TiIrHgAl (F-43m)

TiIrHgAl was modelled from TiIrZnAl (F-43m) by replacing Zn by Hg.

r2SCAN: meta-GGA DFT (VASP), gave the structure
PBEsol: plane-wave DFT (Quantum ESPRESSO), relaxed for itself
PET-MAD-S 1.6: machine-learned potential, relaxed for itself
SCAN: meta-GGA DFT (VASP), relaxed for itself

Computing times, on virtual CPUs of a shared Intel Xeon server
Method | k-points | One run
r2SCAN (VASP) | 10×10×10 | not given
PBEsol (Quantum ESPRESSO) | 10×10×10 | 1.9 min on 1 CPU
SCAN (VASP) | 10×10×10 | not given
HSE06 (VASP) | 6×6×6 | not given
PET-MAD-S 1.6 | n/a | under 1 s on 1 CPU
One run is the wall time to compute the 4-atom cell from scratch, at fixed geometry with those k-points, plus any analysis of its bands, orbitals and charges, which differs between methods.

A machine-learned potential finds that this structure, once disturbed, distorts and gains at least 64 meV per atom. The Fermi velocity is from interpolated bands, which at times puts it 10 to 20% too low. The density of states is a broadened average over interpolated bands, and can be 20% or more from the value at the Fermi level itself.

The crystal is cubic (F-43m). Its primitive cell in extended XYZ format, in Å:
4
Lattice="0 3.1797 3.1797 3.1797 0 3.1797 3.1797 3.1797 0" pbc="T T T"
Al 3.18 3.18 3.18
Ti 0 0 0
Hg 1.59 1.59 1.59
Ir 4.77 4.77 4.77

Formation energy (eV/atom): r2SCAN gives −0.380, PBEsol gives −0.361, PET-MAD-S 1.6 gives −0.356
Volume per atom (Å³): r2SCAN gives 16.07, PBEsol gives 15.83, PET-MAD-S 1.6 gives 15.97, SCAN gives 15.66
Bulk modulus (GPa): PET-MAD-S 1.6 gives 164
Density of states at E_F (states/eV per atom): r2SCAN gives 0.47, PBEsol gives 0.54, SCAN gives 0.47
Highest phonon at Γ (cm⁻¹): PBEsol gives 249, PET-MAD-S 1.6 gives 260
Mean Fermi velocity (10⁵ m/s): r2SCAN gives 2.6, PBEsol gives 2.6, SCAN gives 2.7

It has no band gap in r2SCAN, and the states at the Fermi level are mainly Ti d and Ir d. BLYP in the program VASP disagrees on the volume per atom, giving 17.24 Å³.

At 0 K, PBEsol finds it unstable against strain.